Relaxed structures: MnFe2Co4Ni5

The amount of Cu in MnFe2Co4Ni5 was varied, by putting it in place of one Co atom (next to 4 Fe and 8 Ni) in cells of 24 and 12 atoms. In each cell the atoms and the lattice relaxed.

Cu substituting for Co (next to 4 Fe and 8 Ni) in MnFe2Co4Ni5 (Pmmm), 12.5% Cu, spin-polarized, relaxed in PBEsol:
{"group": "Fmmm", "cell": {"a": 6.95, "b": 7.029, "c": 20.832}, "sites": [["Co", "4a", 0, 0, 0], ["Co", "8d", 0.25, 0, 0.25], ["Co", "16j", 0.25, 0.25, 0.1668], ["Cu", "4b", 0, 0, 0.5], ["Fe", "16m", 0, 0.2469, 0.0848], ["Mn", "8c", 0, 0.25, 0.25], ["Ni", "8e", 0.25, 0.25, 0], ["Ni", "8i", 0, 0, 0.1659], ["Ni", "8i", 0, 0, 0.334], ["Ni", "16n", 0.2499, 0, 0.4165]]}

Cu substituting for Co (next to 4 Fe and 8 Ni) in MnFe2Co4Ni5 (Pmmm), 25% Cu, spin-polarized, relaxed in PBEsol:
12
Lattice="0 -3.4493 0 -3.5347 0 0 0 0 -10.505" pbc="T T T"
Ni -1.767 -1.725 -8.737
Fe 0 0 -8.689
Co 0 -1.725 -7.002
Ni -1.767 0 -7.018
Co -1.767 -1.725 -5.252
Mn 0 0 -5.252
Co 0 -1.725 -3.503
Ni -1.767 0 -3.487
Ni -1.767 -1.725 -1.768
Fe 0 0 -1.816
Ni 0 -1.725 0
Cu -1.767 0 0
